Relaxed structures: FeCO3

The amount of B in FeCO3 was varied, by putting it in place of one C atom in cells of 40 and 20 atoms. In each cell the atoms and the lattice relaxed.

B substituting for C in FeCO3 (R-3c), 12.5% B, spin-polarized, relaxed in r2SCAN (VASP):
{"group": "R32", "cell": {"a": 9.368, "c": 15.103}, "sites": [["B", "3b", 0, 0, 0.5], ["C", "3a", 0, 0, 0], ["C", "9d", 0, 0.501, 0], ["C", "9e", 0, 0.5029, 0.5], ["Fe", "6c", 0, 0, 0.2499], ["Fe", "18f", 0.0052, 0.4991, 0.2475], ["O", "9d", 0, 0.3637, 0], ["O", "9d", 0, 0.8618, 0], ["O", "9e", 0, 0.1472, 0.5], ["O", "9e", 0, 0.64, 0.5], ["O", "18f", 0.0271, 0.8314, 0.3309], ["O", "18f", 0.0313, 0.1955, 0.8326]]}

B substituting for C in FeCO3 (R-3c), 12.5% B, spin-polarized, relaxed in PBEsol (VASP):
{"group": "R32", "cell": {"a": 9.347, "c": 14.868}, "sites": [["B", "3b", 0, 0, 0.5], ["C", "3a", 0, 0, 0], ["C", "9d", 0, 0.5007, 0], ["C", "9e", 0, 0.5018, 0.5], ["Fe", "6c", 0, 0, 0.2501], ["Fe", "18f", 0.005, 0.4998, 0.2475], ["O", "9d", 0, 0.3623, 0], ["O", "9d", 0, 0.8612, 0], ["O", "9e", 0, 0.1479, 0.5], ["O", "9e", 0, 0.6402, 0.5], ["O", "18f", 0.0269, 0.8319, 0.3319], ["O", "18f", 0.03, 0.1947, 0.8337]]}

B substituting for C in FeCO3 (R-3c), 25% B, spin-polarized, relaxed in r2SCAN (VASP):
{"group": "R32", "cell": {"a": 4.693, "c": 29.81}, "sites": [["B", "3a", 0, 0, 0], ["C", "3b", 0, 0, 0.5], ["C", "6c", 0, 0, 0.2501], ["Fe", "6c", 0, 0, 0.124], ["Fe", "6c", 0, 0, 0.3704], ["O", "9d", 0, 0.2922, 0], ["O", "9e", 0, 0.2752, 0.5], ["O", "18f", 0.005, 0.7272, 0.2499]]}

B substituting for C in FeCO3 (R-3c), 25% B, spin-polarized, relaxed in PBEsol (VASP):
{"group": "R32", "cell": {"a": 4.68, "c": 29.596}, "sites": [["B", "3a", 0, 0, 0], ["C", "3b", 0, 0, 0.5], ["C", "6c", 0, 0, 0.2497], ["Fe", "6c", 0, 0, 0.124], ["Fe", "6c", 0, 0, 0.3706], ["O", "9d", 0, 0.294, 0], ["O", "9e", 0, 0.2769, 0.5], ["O", "18f", 0.0039, 0.725, 0.2495]]}
